Crystal record: LiSeO2F (P21/m)

LiSeO2F was derived from NaSeO2F (P21/m) by replacing Na by Li.

Structure relaxed by HSE06 in the program VASP. Relaxed separately: r2SCAN (VASP) and the machine-learned potential SevenNet-0.

Computing times, on virtual CPUs of a shared Intel Xeon server
Method | k-points | One run
HSE06 (VASP) | 5×3×2 | 5.2 min on 8 CPUs
r2SCAN (VASP) | 8×5×4 | 5.1 min on 4 CPUs
HSE06+BSE (VASP) | 8×4×4 | 34 min on 16 CPUs
SevenNet-0 | n/a | under 1 s on 1 CPU
One run is the wall time to compute the 10-atom cell from scratch, at fixed geometry with those k-points, plus any analysis of its bands, orbitals and charges, which differs between methods. Semilocal runs correct the energies, forces and stresses of HSE06 (VASP) for a coarse k-mesh, and a single run's time leaves them out. The time of a method with +BSE in its name includes its semilocal bands and screening, but not the run whose gap it borrows.

An atom moved by 2.2 Å as the cell relaxed, so its bonds may not be those that it was built with. The cell's proportions changed by 40% as it relaxed. The HSE06 k-mesh is coarse, which can put its gap about 0.05 eV off.

The crystal is monoclinic (P21/m). Its primitive cell in JSON:
{"lattice_angstrom": [[3.6557, 0.0, -0.9883], [0.0, 5.9076, 0.0], [-3.889, 0.0, 7.8141]], "species": ["O", "O", "O", "O", "F", "F", "Li", "Li", "Se", "Se"], "fractional": [[0.5301, 0.0303, 0.7311], [0.4699, 0.9697, 0.2689], [0.4699, 0.5303, 0.2689], [0.5301, 0.4697, 0.7311], [0.5447, 0.25, 0.9942], [0.4553, 0.75, 0.0058], [0.2707, 0.25, 0.1268], [0.7293, 0.75, 0.8732], [0.2401, 0.25, 0.7125], [0.7599, 0.75, 0.2875]]}

At 0 K, SevenNet-0 finds no imaginary vibration in a supercell of 40 atoms.

Property | Method and value
Band gap (eV) | HSE06 gives 4.91, r2SCAN gives 3.48
Formation energy (eV/atom) | HSE06 gives −1.539, r2SCAN gives −1.634, SevenNet-0 gives −1.542
Volume per atom (Å³) | HSE06 gives 14.61, r2SCAN gives 13.65, SevenNet-0 gives 15.26
Bulk modulus (GPa) | SevenNet-0 gives 9

In HSE06 the gap is indirect; the conduction edge is mainly Se p and O p. The hybrid M06-SX in the program VASP has no result, as it failed a test of convergence. Excitons were added by the Bethe-Salpeter equation (HSE06+BSE, in VASP), on r2SCAN bands moved rigidly to the gap of HSE06. In tests, such excitons' binding energies lay 10 to 90% above those of published calculations. The ions are held still. In a polar crystal their screening weakens the real binding, at times severalfold if it is well under 1 eV. HSE06's gap is often 1 to 3 eV too narrow in a wide-gap crystal, and about 1 eV in a thin film, which puts the excitons too low by as much, and an index up to 15% too high. In HSE06+BSE, the lowest direct exciton's binding energy is 2.75 eV and the lowest bright exciton's energy is 2.32 eV. The binding energy counts from the smallest direct gap, and that exciton is bright.